Relaxed structures: LaLu2Ga2

In LaLu2Ga2, a fraction x of the Lu atoms was replaced by Zr. Every composition used one cell of 10 atoms with 4 of these sites, and the atoms and the lattice relaxed.

LaLu2Ga2 (Fmmm), relaxed in PBEsol:
{"group": "Fmmm", "cell": {"a": 6.361, "b": 6.363, "c": 12.411}, "sites": [["Ga", "8i", 0, 0, 0.4012], ["La", "4a", 0, 0, 0], ["Lu", "8f", 0.25, 0.25, 0.25]]}

LaLu2Ga2 (Fmmm), relaxed in r2SCAN:
{"group": "Fmmm", "cell": {"a": 6.447, "b": 6.45, "c": 12.53}, "sites": [["Ga", "8i", 0, 0, 0.4012], ["La", "4a", 0, 0, 0], ["Lu", "8f", 0.25, 0.25, 0.25]]}

LaLu2Ga2 (Fmmm), relaxed in HSE06:
{"group": "Fmmm", "cell": {"a": 6.493, "b": 6.497, "c": 12.619}, "sites": [["Ga", "8i", 0, 0, 0.4016], ["La", "4a", 0, 0, 0], ["Lu", "8f", 0.25, 0.25, 0.25]]}

La2Lu3ZrGa4 (C222), relaxed in r2SCAN:
{"group": "C222", "cell": {"a": 6.386, "b": 12.458, "c": 6.397}, "sites": [["Ga", "8l", 0.2418, 0.3501, 0.2419], ["La", "4k", 0.25, 0.25, 0.7513], ["Lu", "2a", 0, 0, 0], ["Lu", "2c", 0, 0.5, 0.5], ["Lu", "2d", 0, 0, 0.5], ["Zr", "2b", 0, 0.5, 0]]}

La2Lu3ZrGa4 (C222), relaxed in HSE06:
{"group": "C222", "cell": {"a": 6.427, "b": 12.529, "c": 6.439}, "sites": [["Ga", "8l", 0.2386, 0.1501, 0.2612], ["La", "4k", 0.25, 0.25, 0.748], ["Lu", "2a", 0, 0, 0], ["Lu", "2b", 0, 0.5, 0], ["Lu", "2c", 0, 0.5, 0.5], ["Zr", "2d", 0, 0, 0.5]]}

LaLuZrGa2 (F222), relaxed in PBEsol:
{"group": "F222", "cell": {"a": 6.223, "b": 6.235, "c": 12.345}, "sites": [["Ga", "8g", 0, 0, 0.3992], ["La", "4a", 0, 0, 0], ["Lu", "4d", 0.25, 0.25, 0.75], ["Zr", "4c", 0.25, 0.25, 0.25]]}

LaLuZrGa2 (F222), relaxed in r2SCAN:
{"group": "F222", "cell": {"a": 6.323, "b": 6.333, "c": 12.429}, "sites": [["Ga", "8g", 0, 0, 0.3988], ["La", "4a", 0, 0, 0], ["Lu", "4d", 0.25, 0.25, 0.75], ["Zr", "4c", 0.25, 0.25, 0.25]]}

LaLuZrGa2 (F222), relaxed in HSE06:
{"group": "F222", "cell": {"a": 6.344, "b": 6.351, "c": 12.493}, "sites": [["Ga", "8g", 0, 0, 0.3988], ["La", "4a", 0, 0, 0], ["Lu", "4d", 0.25, 0.25, 0.75], ["Zr", "4c", 0.25, 0.25, 0.25]]}

La2LuZr3Ga4 (C222), relaxed in r2SCAN:
{"group": "C222", "cell": {"a": 6.249, "b": 12.465, "c": 6.245}, "sites": [["Ga", "8l", 0.2437, 0.1487, 0.2443], ["La", "4k", 0.25, 0.25, 0.7513], ["Lu", "2c", 0, 0.5, 0.5], ["Zr", "2a", 0, 0, 0], ["Zr", "2b", 0, 0.5, 0], ["Zr", "2d", 0, 0, 0.5]]}

La2LuZr3Ga4 (C222), relaxed in HSE06:
{"group": "C222", "cell": {"a": 6.264, "b": 12.491, "c": 6.261}, "sites": [["Ga", "8l", 0.2428, 0.1483, 0.243], ["La", "4k", 0.25, 0.25, 0.7518], ["Lu", "2c", 0, 0.5, 0.5], ["Zr", "2a", 0, 0, 0], ["Zr", "2b", 0, 0.5, 0], ["Zr", "2d", 0, 0, 0.5]]}

LaZr2Ga2 (Fmmm), relaxed in PBEsol:
{"group": "Fmmm", "cell": {"a": 6.026, "b": 6.031, "c": 12.554}, "sites": [["Ga", "8i", 0, 0, 0.3996], ["La", "4a", 0, 0, 0], ["Zr", "8f", 0.25, 0.25, 0.25]]}
